Relaxed structures: TiRh2Al3

Films of TiRh2Al3 with (110) faces were cut to different thicknesses. Each has the bulk's composition, and bare surfaces. Indices refer to the conventional cell of the ordered crystal (P4/mmm). The in-plane lattice was held at the bulk's, and all atoms relaxed.

TiRh2Al3 (P4/mmm), relaxed in PBEsol:
{"group": "P4/mmm", "cell": {"a": 2.936, "c": 9.785}, "sites": [["Al", "1d", 0.5, 0.5, 0.5], ["Al", "2h", 0.5, 0.5, 0.1922], ["Rh", "2g", 0, 0, 0.3459], ["Ti", "1a", 0, 0, 0]]}

TiRh2Al3 (P4/mmm), relaxed in r2SCAN+SOC:
{"group": "P4/mmm", "cell": {"a": 2.946, "c": 9.812}, "sites": [["Al", "1d", 0.5, 0.5, 0.5], ["Al", "2h", 0.5, 0.5, 0.1932], ["Rh", "2g", 0, 0, 0.3463], ["Ti", "1a", 0, 0, 0]]}

The (110) surface of TiRh2Al3 (P4/mmm), 4.2 Å film, relaxed in r2SCAN:
12
Lattice="9.8105 0 0 0 4.1663 0 0 0 15.0761" pbc="T T F"
Al 4.905 0 6.515
Rh 3.402 2.083 6.481
Rh 6.409 2.083 6.481
Al 1.999 0 6.552
Al 7.811 0 6.552
Ti 0 2.083 6.635
Ti 0 0 8.441
Al 1.999 2.083 8.524
Al 7.811 2.083 8.524
Rh 3.402 0 8.595
Rh 6.409 0 8.595
Al 4.905 2.083 8.561

The (110) surface of TiRh2Al3 (P4/mmm), 4.2 Å film, relaxed in PBEsol:
12
Lattice="9.7849 0 0 0 4.1521 0 0 0 15.0761" pbc="T T F"
Al 1.988 0 6.532
Al 4.892 0 6.487
Al 7.797 0 6.532
Rh 3.396 2.076 6.496
Rh 6.389 2.076 6.496
Ti 0 2.076 6.647
Ti 0 0 8.429
Al 1.988 2.076 8.544
Al 7.797 2.076 8.544
Rh 3.396 0 8.58
Rh 6.389 0 8.58
Al 4.892 2.076 8.589

The (110) surface of TiRh2Al3 (P4/mmm), 4.2 Å film, relaxed in r2SCAN+SOC:
12
Lattice="9.8122 0 0 0 4.166 0 0 0 15.0761" pbc="T T F"
Al 4.906 0 6.515
Rh 3.403 2.083 6.481
Rh 6.409 2.083 6.481
Al 1.999 0 6.552
Al 7.813 0 6.552
Ti 0 2.083 6.635
Ti 0 0 8.441
Al 1.999 2.083 8.524
Al 7.813 2.083 8.524
Rh 3.403 0 8.596
Rh 6.409 0 8.596
Al 4.906 2.083 8.561

The (110) surface of TiRh2Al3 (P4/mmm), 6.2 Å film, relaxed in r2SCAN:
18
Lattice="9.8105 0 0 0 4.1663 0 0 0 17.1522" pbc="T T F"
Al 4.905 0 6.372
Al 1.984 0 6.482
Al 7.826 0 6.482
Rh 3.395 2.083 6.536
Rh 6.416 2.083 6.536
Ti 0 2.083 6.715
Ti 0 0 8.576
Rh 3.444 0 8.576
Rh 6.367 0 8.576
Al 2.011 2.083 8.576
Al 4.905 2.083 8.576
Al 7.799 2.083 8.576
Ti 0 2.083 10.437
Rh 3.395 2.083 10.617
Rh 6.416 2.083 10.617
Al 1.984 0 10.67
Al 7.826 0 10.67
Al 4.905 0 10.781

The (110) surface of TiRh2Al3 (P4/mmm), 6.2 Å film, relaxed in PBEsol:
18
Lattice="9.7849 0 0 0 4.1521 0 0 0 17.1522" pbc="T T F"
Al 4.892 0 6.362
Al 1.968 0 6.478
Al 7.817 0 6.478
Rh 3.386 2.076 6.544
Rh 6.399 2.076 6.544
Ti 0 2.076 6.732
Ti 0 0 8.576
Rh 3.433 0 8.576
Rh 6.352 0 8.576
Al 1.998 2.076 8.576
Al 4.892 2.076 8.576
Al 7.787 2.076 8.576
Ti 0 2.076 10.421
Rh 3.386 2.076 10.608
Rh 6.399 2.076 10.608
Al 1.968 0 10.675
Al 7.817 0 10.675
Al 4.892 0 10.79

The (110) surface of TiRh2Al3 (P4/mmm), 6.2 Å film, relaxed in r2SCAN+SOC:
18
Lattice="9.8122 0 0 0 4.166 0 0 0 17.1522" pbc="T T F"
Al 4.906 0 6.373
Al 1.984 0 6.483
Al 7.829 0 6.483
Rh 3.395 2.083 6.535
Rh 6.417 2.083 6.535
Ti 0 2.083 6.713
Ti 0 0 8.576
Rh 3.445 0 8.576
Rh 6.367 0 8.576
Al 2.01 2.083 8.576
Al 4.906 2.083 8.576
Al 7.802 2.083 8.576
Ti 0 2.083 10.44
Rh 3.395 2.083 10.617
Rh 6.417 2.083 10.617
Al 1.984 0 10.669
Al 7.829 0 10.669
Al 4.906 0 10.779

The (110) surface of TiRh2Al3 (P4/mmm), 8.3 Å film, relaxed in r2SCAN:
24
Lattice="9.8105 0 0 0 4.1663 0 0 0 19.2283" pbc="T T F"
Al 4.905 0 6.39
Al 1.963 0 6.494
Al 7.848 0 6.494
Rh 3.383 2.083 6.526
Rh 6.428 2.083 6.526
Ti 0 2.083 6.672
Al 1.952 2.083 8.546
Al 4.905 2.083 8.518
Al 7.858 2.083 8.546
Ti 0 0 8.56
Rh 3.424 0 8.607
Rh 6.387 0 8.607
Rh 3.424 2.083 10.622
Rh 6.387 2.083 10.622
Al 1.952 0 10.682
Al 4.905 0 10.71
Al 7.858 0 10.682
Ti 0 2.083 10.669
Ti 0 0 12.556
Rh 3.383 0 12.702
Rh 6.428 0 12.702
Al 1.963 2.083 12.734
Al 7.848 2.083 12.734
Al 4.905 2.083 12.838

The (110) surface of TiRh2Al3 (P4/mmm), 8.3 Å film, relaxed in PBEsol:
24
Lattice="9.7849 0 0 0 4.1521 0 0 0 19.2283" pbc="T T F"
Al 4.892 0 6.374
Al 1.95 0 6.49
Al 7.835 0 6.49
Rh 3.374 2.076 6.54
Rh 6.411 2.076 6.54
Ti 0 2.076 6.688
Al 4.892 2.076 8.527
Ti 0 0 8.56
Rh 3.412 0 8.607
Rh 6.373 0 8.607
Al 1.938 2.076 8.557
Al 7.847 2.076 8.557
Rh 3.412 2.076 10.621
Rh 6.373 2.076 10.621
Al 1.938 0 10.672
Al 4.892 0 10.702
Al 7.847 0 10.672
Ti 0 2.076 10.668
Ti 0 0 12.541
Rh 3.374 0 12.688
Rh 6.411 0 12.688
Al 1.95 2.076 12.738
Al 7.835 2.076 12.738
Al 4.892 2.076 12.854

The (110) surface of TiRh2Al3 (P4/mmm), 8.3 Å film, relaxed in r2SCAN+SOC:
24
Lattice="9.8122 0 0 0 4.166 0 0 0 19.2283" pbc="T T F"
Al 4.906 0 6.391
Al 1.963 0 6.494
Al 7.849 0 6.494
Rh 3.384 2.083 6.526
Rh 6.429 2.083 6.526
Ti 0 2.083 6.671
Al 1.953 2.083 8.546
Al 4.906 2.083 8.519
Al 7.86 2.083 8.546
Ti 0 0 8.56
Rh 3.424 0 8.607
Rh 6.388 0 8.607
Rh 3.424 2.083 10.622
Rh 6.388 2.083 10.622
Al 1.953 0 10.682
Al 4.906 0 10.71
Al 7.86 0 10.682
Ti 0 2.083 10.668
Ti 0 0 12.557
Rh 3.384 0 12.702
Rh 6.429 0 12.702
Al 1.963 2.083 12.734
Al 7.849 2.083 12.734
Al 4.906 2.083 12.838
